Relaxed structures: La8P4Se2S

A uniaxial stress strained La8P4Se2S along [010]. Positive strain is tensile. Indices refer to the conventional cell of the ordered crystal (C2/m). The atoms and the rest of the lattice relaxed, so that the only stress is the imposed one.

La8P4Se2S (C2/m), -0.8% uniaxial strain along [010], relaxed in r2SCAN:
{"group": "C2/m", "cell": {"a": 12.055, "b": 11.973, "c": 8.538, "beta": 134.89}, "sites": [["La", "4g", 0, 0.246, 0], ["La", "4h", 0, 0.2519, 0.5], ["La", "4i", 0.2449, 0, 0.4853], ["La", "4i", 0.249, 0, 0.0033], ["P", "2a", 0, 0, 0], ["P", "2d", 0, 0.5, 0.5], ["P", "4e", 0.25, 0.25, 0], ["S", "2c", 0, 0, 0.5], ["Se", "4f", 0.25, 0.25, 0.5]]}

La8P4Se2S (C2/m), -0.8% uniaxial strain along [010], relaxed in PBEsol:
{"group": "C2/m", "cell": {"a": 11.875, "b": 11.795, "c": 8.409, "beta": 134.87}, "sites": [["La", "4g", 0, 0.246, 0], ["La", "4h", 0, 0.2511, 0.5], ["La", "4i", 0.2443, 0, 0.4854], ["La", "4i", 0.2481, 0, 0.0024], ["P", "2a", 0, 0, 0], ["P", "2d", 0, 0.5, 0.5], ["P", "4e", 0.25, 0.25, 0], ["S", "2c", 0, 0, 0.5], ["Se", "4f", 0.25, 0.25, 0.5]]}

La8P4Se2S (C2/m), -0.8% uniaxial strain along [010], relaxed in HSE06:
{"group": "C2/m", "cell": {"a": 12.007, "b": 11.923, "c": 8.502, "beta": 134.89}, "sites": [["La", "4g", 0, 0.2457, 0], ["La", "4h", 0, 0.2478, 0.5], ["La", "4i", 0.2402, 0, 0.4849], ["La", "4i", 0.2455, 0, 0.9965], ["P", "2a", 0, 0, 0], ["P", "2c", 0, 0, 0.5], ["P", "4e", 0.25, 0.25, 0], ["S", "2d", 0, 0.5, 0.5], ["Se", "4f", 0.25, 0.25, 0.5]]}

La8P4Se2S (C2/m), -1.6% uniaxial strain along [010], relaxed in r2SCAN:
{"group": "C2/m", "cell": {"a": 12.067, "b": 11.876, "c": 8.548, "beta": 134.87}, "sites": [["La", "4g", 0, 0.2473, 0], ["La", "4h", 0, 0.2516, 0.5], ["La", "4i", 0.2445, 0, 0.4844], ["La", "4i", 0.2488, 0, 0.0034], ["P", "2a", 0, 0, 0], ["P", "2d", 0, 0.5, 0.5], ["P", "4e", 0.25, 0.25, 0], ["S", "2c", 0, 0, 0.5], ["Se", "4f", 0.25, 0.25, 0.5]]}

La8P4Se2S (C2/m), -1.6% uniaxial strain along [010], relaxed in PBEsol:
{"group": "C2/m", "cell": {"a": 11.885, "b": 11.7, "c": 8.417, "beta": 134.86}, "sites": [["La", "4g", 0, 0.2474, 0], ["La", "4h", 0, 0.2508, 0.5], ["La", "4i", 0.2439, 0, 0.4844], ["La", "4i", 0.248, 0, 0.0025], ["P", "2a", 0, 0, 0], ["P", "2d", 0, 0.5, 0.5], ["P", "4e", 0.25, 0.25, 0], ["S", "2c", 0, 0, 0.5], ["Se", "4f", 0.25, 0.25, 0.5]]}

La8P4Se2S (C2/m), -1.6% uniaxial strain along [010], relaxed in HSE06:
{"group": "C2/m", "cell": {"a": 12.019, "b": 11.827, "c": 8.512, "beta": 134.88}, "sites": [["La", "4g", 0, 0.247, 0], ["La", "4h", 0, 0.2482, 0.5], ["La", "4i", 0.2396, 0, 0.4839], ["La", "4i", 0.2452, 0, 0.9964], ["P", "2a", 0, 0, 0], ["P", "2c", 0, 0, 0.5], ["P", "4e", 0.25, 0.25, 0], ["S", "2d", 0, 0.5, 0.5], ["Se", "4f", 0.25, 0.25, 0.5]]}

La8P4Se2S (C2/m), -2.4% uniaxial strain along [010], relaxed in r2SCAN:
{"group": "C2/m", "cell": {"a": 12.079, "b": 11.779, "c": 8.558, "beta": 134.86}, "sites": [["La", "4g", 0, 0.2486, 0], ["La", "4h", 0, 0.2513, 0.5], ["La", "4i", 0.2441, 0, 0.4833], ["La", "4i", 0.2486, 0, 0.0035], ["P", "2a", 0, 0, 0], ["P", "2d", 0, 0.5, 0.5], ["P", "4e", 0.25, 0.25, 0], ["S", "2c", 0, 0, 0.5], ["Se", "4f", 0.25, 0.25, 0.5]]}

La8P4Se2S (C2/m), -2.4% uniaxial strain along [010], relaxed in PBEsol:
{"group": "C2/m", "cell": {"a": 11.895, "b": 11.605, "c": 8.426, "beta": 134.84}, "sites": [["La", "4g", 0, 0.2488, 0], ["La", "4h", 0, 0.2505, 0.5], ["La", "4i", 0.2434, 0, 0.4835], ["La", "4i", 0.2478, 0, 0.0026], ["P", "2a", 0, 0, 0], ["P", "2d", 0, 0.5, 0.5], ["P", "4e", 0.25, 0.25, 0], ["S", "2c", 0, 0, 0.5], ["Se", "4f", 0.25, 0.25, 0.5]]}

La8P4Se2S (C2/m), -2.4% uniaxial strain along [010], relaxed in HSE06:
{"group": "C2/m", "cell": {"a": 12.031, "b": 11.731, "c": 8.523, "beta": 134.87}, "sites": [["La", "4g", 0, 0.2484, 0], ["La", "4h", 0, 0.2486, 0.5], ["La", "4i", 0.239, 0, 0.4829], ["La", "4i", 0.2449, 0, 0.9962], ["P", "2a", 0, 0, 0], ["P", "2c", 0, 0, 0.5], ["P", "4e", 0.25, 0.25, 0], ["S", "2d", 0, 0.5, 0.5], ["Se", "4f", 0.25, 0.25, 0.5]]}

La8P4Se2S (C2/m), -2.4% uniaxial strain along [010], other dimensions held, relaxed in r2SCAN:
{"group": "C2/m", "cell": {"a": 12.042, "b": 11.779, "c": 8.528, "beta": 134.9}, "sites": [["La", "4g", 0, 0.2485, 0], ["La", "4h", 0, 0.2513, 0.5], ["La", "4i", 0.2446, 0, 0.4846], ["La", "4i", 0.2489, 0, 0.0033], ["P", "2a", 0, 0, 0], ["P", "2d", 0, 0.5, 0.5], ["P", "4e", 0.25, 0.25, 0], ["S", "2c", 0, 0, 0.5], ["Se", "4f", 0.25, 0.25, 0.5]]}

La8P4Se2S (C2/m), -2.4% uniaxial strain along [010], other dimensions held, relaxed in PBEsol:
{"group": "C2/m", "cell": {"a": 11.865, "b": 11.605, "c": 8.401, "beta": 134.89}, "sites": [["La", "4g", 0, 0.2487, 0], ["La", "4h", 0, 0.2506, 0.5], ["La", "4i", 0.2439, 0, 0.4846], ["La", "4i", 0.248, 0, 0.0024], ["P", "2a", 0, 0, 0], ["P", "2d", 0, 0.5, 0.5], ["P", "4e", 0.25, 0.25, 0], ["S", "2c", 0, 0, 0.5], ["Se", "4f", 0.25, 0.25, 0.5]]}

La8P4Se2S (C2/m), -2.4% uniaxial strain along [010], other dimensions held, relaxed in HSE06:
{"group": "C2/m", "cell": {"a": 11.993, "b": 11.731, "c": 8.491, "beta": 134.9}, "sites": [["La", "4g", 0, 0.2482, 0], ["La", "4h", 0, 0.2485, 0.5], ["La", "4i", 0.2398, 0, 0.4842], ["La", "4i", 0.2454, 0, 0.9965], ["P", "2a", 0, 0, 0], ["P", "2c", 0, 0, 0.5], ["P", "4e", 0.25, 0.25, 0], ["S", "2d", 0, 0.5, 0.5], ["Se", "4f", 0.25, 0.25, 0.5]]}
